Relaxed structures: Nb4AlB

Films of Nb4AlB with (101) faces were cut to different thicknesses. Each has the bulk's composition, and bare surfaces. The in-plane lattice was held at the bulk's, and all atoms relaxed.

Nb4AlB (P4/mcc), relaxed in PBEsol:
{"group": "P4/mcc", "cell": {"a": 6.01, "c": 5.058}, "sites": [["Al", "2a", 0, 0, 0.25], ["B", "2c", 0.5, 0.5, 0.25], ["Nb", "8m", 0.1842, 0.3648, 0]]}

Nb4AlB (P4/mcc), relaxed in r2SCAN+rVV10:
{"group": "P4/mcc", "cell": {"a": 6.045, "c": 5.074}, "sites": [["Al", "2a", 0, 0, 0.25], ["B", "2c", 0.5, 0.5, 0.25], ["Nb", "8m", 0.1839, 0.364, 0]]}

The (101) surface of Nb4AlB (P4/mcc), 3.9 Å film, relaxed in r2SCAN:
12
Lattice="6.0575 0 0 0 7.9089 0 0 0 15.8232" pbc="T T F"
Nb 4.039 0.947 6.623
Al 6.022 6.854 6.65
Nb 1.084 4.292 6.94
Nb 1.103 1.535 7.32
B 3.019 2.955 7.252
Nb 3.821 5.275 7.643
Nb 2.237 7.264 8.18
Nb 4.954 3.095 8.503
B 3.039 1.675 8.571
Nb 4.974 0.339 8.884
Nb 2.018 3.684 9.2
Al 0.035 5.686 9.173

The (101) surface of Nb4AlB (P4/mcc), 3.9 Å film, relaxed in PBEsol:
12
Lattice="6.0103 0 0 0 7.8556 0 0 0 15.8232" pbc="T T F"
Nb 4.001 0.943 6.627
Al 5.98 6.81 6.64
Nb 1.063 4.26 6.954
Nb 1.09 1.528 7.312
B 2.996 2.941 7.259
Nb 3.786 5.237 7.64
Nb 2.224 7.218 8.183
Nb 4.92 3.071 8.511
B 3.014 1.658 8.564
Nb 4.947 0.339 8.869
Nb 2.009 3.656 9.196
Al 0.03 5.645 9.183

The (101) surface of Nb4AlB (P4/mcc), 3.9 Å film, relaxed in r2SCAN+rVV10:
12
Lattice="6.045 0 0 0 7.8925 0 0 0 15.8232" pbc="T T F"
Nb 4.032 0.946 6.622
Al 6.009 6.839 6.645
Nb 1.077 4.281 6.937
Nb 1.097 1.53 7.317
B 3.013 2.951 7.251
Nb 3.812 5.267 7.643
Nb 2.233 7.247 8.18
Nb 4.948 3.091 8.506
B 3.032 1.67 8.572
Nb 4.968 0.34 8.886
Nb 2.013 3.675 9.201
Al 0.036 5.675 9.178

The (101) surface of Nb4AlB (P4/mcc), 5.8 Å film, relaxed in r2SCAN:
18
Lattice="6.0575 0 0 0 7.9089 0 0 0 17.7581" pbc="T T F"
Al 5.998 6.921 6.589
Nb 3.839 0.87 6.763
Nb 1.203 4.257 6.767
Nb 1.109 1.629 7.402
B 3.017 2.945 7.392
Nb 3.844 5.242 7.434
Nb 2.145 7.13 8.363
Nb 4.996 2.934 8.619
B 3.022 1.496 8.879
Al 0.038 5.45 8.879
Nb 4.996 0.057 9.139
Nb 2.145 3.77 9.395
Nb 3.844 5.659 10.324
B 3.017 0.046 10.366
Nb 1.109 1.362 10.356
Nb 3.839 2.121 10.995
Nb 1.203 6.643 10.991
Al 5.998 3.979 11.169

The (101) surface of Nb4AlB (P4/mcc), 5.8 Å film, relaxed in PBEsol:
18
Lattice="6.0103 0 0 0 7.8556 0 0 0 17.7581" pbc="T T F"
Al 5.952 6.875 6.584
Nb 3.81 0.866 6.776
Nb 1.184 4.222 6.783
Nb 1.094 1.625 7.415
B 2.99 2.927 7.422
Nb 3.811 5.201 7.448
Nb 2.135 7.085 8.343
Nb 4.963 2.918 8.625
B 3.001 1.486 8.879
Al 0.049 5.413 8.879
Nb 4.963 0.053 9.133
Nb 2.135 3.742 9.415
B 2.99 0.044 10.336
Nb 1.094 1.346 10.344
Nb 3.811 5.625 10.31
Nb 3.81 2.105 10.982
Nb 1.184 6.605 10.975
Al 5.952 3.952 11.174

The (101) surface of Nb4AlB (P4/mcc), 5.8 Å film, relaxed in r2SCAN+rVV10:
18
Lattice="6.045 0 0 0 7.8925 0 0 0 17.7581" pbc="T T F"
Al 5.99 6.907 6.585
Nb 3.832 0.869 6.761
Nb 1.189 4.246 6.767
Nb 1.103 1.625 7.403
B 3.01 2.94 7.393
Nb 3.84 5.233 7.434
Nb 2.142 7.116 8.363
Nb 4.987 2.931 8.621
B 3.016 1.493 8.879
Al 0.041 5.439 8.879
Nb 4.987 0.054 9.137
Nb 2.142 3.761 9.395
Nb 3.84 5.645 10.324
B 3.01 0.045 10.365
Nb 1.103 1.36 10.355
Nb 3.832 2.116 10.998
Nb 1.189 6.632 10.992
Al 5.99 3.971 11.173

The (101) surface of Nb4AlB (P4/mcc), 7.7 Å film, relaxed in r2SCAN:
24
Lattice="6.0575 0 0 0 7.9089 0 0 0 19.6931" pbc="T T F"
Al 0.047 6.957 6.615
Nb 1.18 4.251 6.724
Nb 3.875 0.789 6.812
B 3.027 2.904 7.305
Nb 3.848 5.289 7.3
Nb 1.124 1.576 7.401
Nb 5.033 2.961 8.488
Nb 2.204 7.158 8.568
B 3.023 1.66 8.807
Al 0.025 5.5 8.781
Nb 4.894 0.073 9.254
Nb 2.118 3.797 9.261
Nb 1.164 1.279 10.439
Nb 3.94 5.464 10.432
Al 6.033 3.762 10.912
B 3.034 7.601 10.886
Nb 3.853 2.103 11.125
Nb 1.024 6.3 11.205
Nb 4.933 7.685 12.292
Nb 2.21 3.972 12.393
B 3.03 6.357 12.388
Nb 2.183 0.564 12.881
Nb 4.877 5.01 12.969
Al 6.011 2.304 13.079

The (101) surface of Nb4AlB (P4/mcc), 7.7 Å film, relaxed in PBEsol:
24
Lattice="6.0103 0 0 0 7.8556 0 0 0 19.6931" pbc="T T F"
Al 0.056 6.915 6.617
Nb 1.162 4.22 6.746
Nb 3.838 0.784 6.838
B 3.002 2.895 7.324
Nb 3.808 5.255 7.308
Nb 1.109 1.576 7.421
Nb 4.993 2.946 8.496
Nb 2.197 7.112 8.576
B 3.001 1.647 8.82
Al 0.026 5.47 8.786
Nb 4.859 0.08 9.27
Nb 2.104 3.77 9.276
Nb 1.151 1.263 10.423
Nb 3.907 5.429 10.417
Al 5.984 3.728 10.907
B 3.009 7.552 10.873
Nb 3.813 2.087 11.117
Nb 1.017 6.253 11.197
Nb 4.901 7.623 12.272
Nb 2.203 3.944 12.385
B 3.008 6.304 12.369
Nb 2.172 0.559 12.855
Nb 4.848 4.979 12.948
Al 5.954 2.283 13.076

The (101) surface of Nb4AlB (P4/mcc), 7.7 Å film, relaxed in r2SCAN+rVV10:
24
Lattice="6.045 0 0 0 7.8925 0 0 0 19.6931" pbc="T T F"
Al 0.051 6.942 6.613
Nb 1.168 4.24 6.725
Nb 3.863 0.786 6.811
B 3.021 2.9 7.306
Nb 3.839 5.282 7.3
Nb 1.118 1.573 7.407
Nb 5.023 2.957 8.491
Nb 2.2 7.141 8.572
B 3.018 1.655 8.809
Al 0.025 5.489 8.783
Nb 4.886 0.072 9.255
Nb 2.113 3.789 9.263
Nb 1.159 1.277 10.438
Nb 3.932 5.453 10.43
Al 6.02 3.752 10.911
B 3.027 7.587 10.884
Nb 3.845 2.101 11.121
Nb 1.022 6.284 11.202
Nb 4.927 7.669 12.287
Nb 2.206 3.96 12.393
B 3.024 6.342 12.387
Nb 2.182 0.564 12.882
Nb 4.877 5.002 12.968
Al 5.994 2.3 13.08
